Relaxed structures: Mg3Cd3S2Te4

One point defect at a time was put into Mg3Cd3S2Te4: Mg vacancy (site 3 of 3); Te-on-Cd antisite (site 1 of 3). The perfect cell has 36 atoms. Its lattice was held, and the atoms relaxed.

Mg3Cd3S2Te4 (P1), relaxed in r2SCAN+D3(BJ)-ATM:
36
Lattice="2.0335 -4.4487 -8.6281 7.3652 -2.2243 8.5667 -9.3987 -6.673 0.0614" pbc="T T T"
Mg -1.734 -6.673 -7.242
Cd -4.657 -8.897 -5.65
S -3.347 -6.673 -5.347
Cd 0.991 -8.897 -4.312
Cd 0.991 -4.448 -4.312
Te 2.646 -6.673 -3.87
Te -6.753 -8.897 -3.808
Mg -2.766 -11.121 -2.928
Mg -2.766 -6.673 -2.928
Te -1.185 -8.897 -2.548
Te -1.185 -4.448 -2.548
Mg 3.831 -6.673 -1.375
Mg -5.568 -8.897 -1.313
S 4.966 -4.449 -1.103
S -4.432 -6.673 -1.042
Cd -0.007 -8.898 -0.009
Cd -0.007 -4.449 -0.009
Te 1.664 -11.122 0.333
Te 1.664 -6.674 0.333
Te 1.664 -2.225 0.333
Mg 5.631 -4.449 1.325
Mg -3.768 -6.673 1.386
Te 7.224 -6.673 1.696
Te -2.174 -8.897 1.757
Te -2.174 -4.449 1.757
Cd 2.708 -6.673 2.917
Cd 2.708 -2.224 2.917
S 4.018 -4.449 3.22
S -5.381 -6.673 3.281
Cd -1.043 -8.897 4.316
Te 0.612 -6.673 4.758
Mg 4.599 -4.448 5.639
Te -3.219 -8.897 6.08
Mg 1.798 -6.673 7.253
S 2.933 -4.449 7.525
Cd 7.358 -2.225 8.557

A neutral Mg vacancy (site 3 of 3) in Mg3Cd3S2Te4 (P1), 36-atom cell, relaxed in r2SCAN:
35
Lattice="2.04 -4.4631 -8.6556 7.4281 -2.2316 8.6033 -9.4682 -6.6947 0.0523" pbc="T T T"
Mg -1.715 -6.8 -7.31
Cd -4.646 -9.014 -5.636
S -3.365 -6.723 -5.461
S -3.411 -11.144 -5.127
Cd 1.002 -4.469 -4.33
Te -6.871 -8.9 -3.868
Te 2.629 -6.729 -3.899
Mg -2.78 -6.719 -3.045
Mg -2.798 -11.125 -2.797
Te -1.124 -8.912 -2.529
Te -1.167 -4.48 -2.546
Mg 3.87 -6.702 -1.378
Mg -5.605 -8.857 -1.335
S -4.477 -6.706 -1.338
S 4.956 -4.44 -1.028
Cd -0.047 -8.925 0.083
Cd -9.435 -6.699 0.062
Cd -0.053 -4.477 0.061
Te 1.68 -6.697 0.332
Te 1.687 -11.149 0.358
Te 1.67 -2.253 0.386
Mg 5.68 -4.361 1.376
Te -2.279 -8.668 1.736
Te 7.277 -6.696 1.697
Te -2.287 -4.742 1.714
Cd 2.761 -6.699 2.927
Cd 2.808 -2.129 2.977
S 4.05 -4.438 3.257
Cd -1.074 -8.877 4.242
Cd -1.091 -4.493 4.215
Te 0.622 -6.675 4.758
Mg 4.681 -4.464 5.67
Te -3.201 -8.912 6.121
Mg 1.872 -6.762 7.277
S 2.978 -4.48 7.531

A neutral Mg vacancy (site 3 of 3) in Mg3Cd3S2Te4 (P1), 36-atom cell, relaxed in PBEsol:
35
Lattice="2.0336 -4.4382 -8.6289 7.3226 -2.2192 8.5575 -9.3565 -6.6578 0.0717" pbc="T T T"
Mg -1.659 -6.793 -7.265
Cd -4.591 -8.97 -5.611
S -3.325 -6.695 -5.437
S -3.321 -11.078 -5.162
Cd 1.006 -4.444 -4.319
Te -6.785 -8.837 -3.853
Te 2.606 -6.7 -3.905
Mg -2.754 -6.69 -3.026
Mg -2.772 -11.053 -2.811
Te -1.074 -8.865 -2.519
Te -1.127 -4.465 -2.528
Mg 3.838 -6.672 -1.381
Mg -5.558 -8.804 -1.312
S -4.39 -6.677 -1.257
S 4.899 -4.406 -1.042
Cd -0.072 -8.859 0.097
Cd -9.339 -6.66 0.083
Cd -0.073 -4.469 0.076
Te 1.66 -6.66 0.334
Te 1.639 -11.076 0.362
Te 1.62 -2.249 0.395
Mg 5.625 -4.302 1.356
Te -2.281 -8.506 1.733
Te 7.187 -6.654 1.683
Te -2.286 -4.829 1.714
Cd 2.732 -6.657 2.906
Cd 2.763 -2.11 2.96
S 3.992 -4.403 3.227
Cd -1.074 -8.812 4.211
Cd -1.079 -4.486 4.184
Te 0.628 -6.645 4.743
Mg 4.616 -4.443 5.635
Te -3.16 -8.854 6.098
Mg 1.836 -6.73 7.272
S 2.942 -4.465 7.511

A neutral Mg vacancy (site 3 of 3) in Mg3Cd3S2Te4 (P1), 36-atom cell, relaxed in r2SCAN+D3(BJ)-ATM:
35
Lattice="2.0335 -4.4487 -8.6281 7.3652 -2.2243 8.5667 -9.3987 -6.673 0.0614" pbc="T T T"
Mg -1.692 -6.783 -7.279
Cd -4.597 -8.987 -5.613
S -3.33 -6.702 -5.431
S -3.349 -11.107 -5.132
Cd 1.003 -4.454 -4.315
Te 2.62 -6.711 -3.893
Te -6.813 -8.864 -3.85
Mg -2.763 -6.698 -3.02
Mg -2.775 -11.088 -2.796
Te -1.113 -8.883 -2.52
Te -1.159 -4.467 -2.537
Mg 3.849 -6.683 -1.377
Mg -5.561 -8.828 -1.32
S -4.432 -6.687 -1.292
S 4.921 -4.425 -1.038
Cd -0.059 -8.891 0.091
Cd -9.368 -6.677 0.071
Cd -0.067 -4.469 0.069
Te 1.67 -6.675 0.33
Te 1.67 -11.107 0.357
Te 1.653 -2.252 0.381
Mg 5.638 -4.339 1.359
Te -2.293 -8.603 1.724
Te 7.216 -6.672 1.683
Te -2.301 -4.762 1.706
Cd 2.744 -6.677 2.917
Cd 2.795 -2.119 2.959
S 4.023 -4.423 3.239
Cd -1.075 -8.843 4.215
Cd -1.089 -4.481 4.191
Te 0.619 -6.655 4.749
Mg 4.636 -4.451 5.645
Te -3.186 -8.884 6.099
Mg 1.858 -6.742 7.264
S 2.951 -4.467 7.507

A neutral Te-on-Cd antisite (site 1 of 3) in Mg3Cd3S2Te4 (P1), 36-atom cell, relaxed in r2SCAN:
36
Lattice="2.04 -4.4631 -8.6556 7.4281 -2.2316 8.6033 -9.4682 -6.6947 0.0523" pbc="T T T"
Mg -1.858 -6.724 -7.271
Cd -4.657 -8.863 -5.732
S -3.368 -6.67 -5.289
Cd 0.975 -8.899 -4.331
Cd 1.054 -4.401 -4.289
Te -6.768 -8.874 -3.85
Te 2.654 -6.659 -3.894
Mg -2.798 -11.003 -2.935
Mg -2.714 -6.659 -2.896
Te -1.121 -8.882 -2.476
Te -1.137 -4.414 -2.538
Mg -5.567 -8.835 -1.357
Mg 3.852 -6.647 -1.384
S 5.009 -8.866 -1.127
S -4.409 -6.643 -1.051
S 5.006 -4.406 -1.131
Te -0.658 -0.749 -0.15
Cd 0.171 -9.157 0.04
Cd 0.042 -4.556 0.019
Te 1.696 -6.791 0.34
Te 1.756 -11.38 0.355
Te 1.834 -2.4 0.386
Mg 5.583 -4.295 1.31
Mg -3.752 -6.654 1.387
Te -2.123 -8.888 1.73
Te -2.169 -4.408 1.752
Te 6.99 -6.631 1.86
Cd 2.734 -6.696 2.922
Cd 2.783 -2.155 3.005
S 4.02 -4.451 3.236
S -5.362 -6.651 3.308
Cd -0.927 -8.856 4.268
Te 0.65 -6.619 4.794
Mg 4.611 -4.487 5.648
Te -3.339 -8.875 5.844
Mg 1.818 -6.635 7.333

A neutral Te-on-Cd antisite (site 1 of 3) in Mg3Cd3S2Te4 (P1), 36-atom cell, relaxed in PBEsol:
36
Lattice="2.0336 -4.4382 -8.6289 7.3226 -2.2192 8.5575 -9.3565 -6.6578 0.0717" pbc="T T T"
Mg -1.816 -6.675 -7.247
Cd -4.581 -8.808 -5.721
S -3.321 -6.632 -5.269
Cd 0.977 -8.855 -4.32
Cd 1.063 -4.372 -4.277
Te 2.626 -6.625 -3.888
Te -6.668 -8.821 -3.841
Mg -2.772 -10.926 -2.919
Mg -2.676 -6.616 -2.882
Te -1.08 -8.826 -2.456
Te -1.096 -4.382 -2.523
Mg 3.811 -6.598 -1.382
Mg -5.508 -8.77 -1.339
S 4.944 -8.811 -1.129
S 4.938 -4.366 -1.13
S -4.354 -6.596 -1.035
Te -0.663 -0.765 -0.163
Cd 0.183 -9.139 0.04
Cd 0.044 -4.564 0.018
Te 1.671 -6.782 0.345
Te 1.693 -11.391 0.355
Te 1.781 -2.395 0.391
Mg 5.508 -4.253 1.299
Mg -3.712 -6.61 1.392
Te -2.075 -8.829 1.722
Te -2.128 -4.375 1.751
Te 6.917 -6.581 1.856
Cd 2.696 -6.659 2.909
Cd 2.742 -2.144 2.995
S 3.95 -4.426 3.214
S -5.317 -6.615 3.302
Cd -0.918 -8.806 4.251
Te 0.637 -6.581 4.776
Mg 4.542 -4.456 5.626
Te -3.303 -8.814 5.801
Mg 1.767 -6.592 7.325

A neutral Te-on-Cd antisite (site 1 of 3) in Mg3Cd3S2Te4 (P1), 36-atom cell, relaxed in r2SCAN+D3(BJ)-ATM:
36
Lattice="2.0335 -4.4487 -8.6281 7.3652 -2.2243 8.5667 -9.3987 -6.673 0.0614" pbc="T T T"
Mg -1.843 -6.698 -7.249
Cd -4.612 -8.837 -5.711
S -3.334 -6.651 -5.267
Cd 0.969 -8.868 -4.319
Cd 1.047 -4.383 -4.285
Te 2.636 -6.634 -3.882
Te -6.711 -8.844 -3.832
Mg -2.777 -10.962 -2.92
Mg -2.692 -6.635 -2.884
Te -1.111 -8.849 -2.462
Te -1.127 -4.396 -2.528
Mg 3.829 -6.622 -1.383
Mg -5.517 -8.804 -1.35
S 4.967 -8.836 -1.128
S 4.968 -4.39 -1.135
S -4.374 -6.619 -1.045
Te -0.66 -0.758 -0.147
Cd 0.173 -9.146 0.044
Cd 0.048 -4.551 0.02
Te 1.738 -11.374 0.349
Te 1.687 -6.783 0.337
Te 1.83 -2.398 0.384
Mg 5.528 -4.27 1.297
Mg -3.727 -6.628 1.382
Te -2.11 -8.855 1.725
Te -2.156 -4.389 1.743
Te 6.925 -6.599 1.843
Cd 2.717 -6.674 2.912
Cd 2.763 -2.144 2.998
S 3.988 -4.435 3.225
S -5.317 -6.628 3.303
Cd -0.924 -8.824 4.257
Te 0.644 -6.593 4.781
Mg 4.568 -4.471 5.628
Te -3.322 -8.841 5.83
Mg 1.801 -6.614 7.309
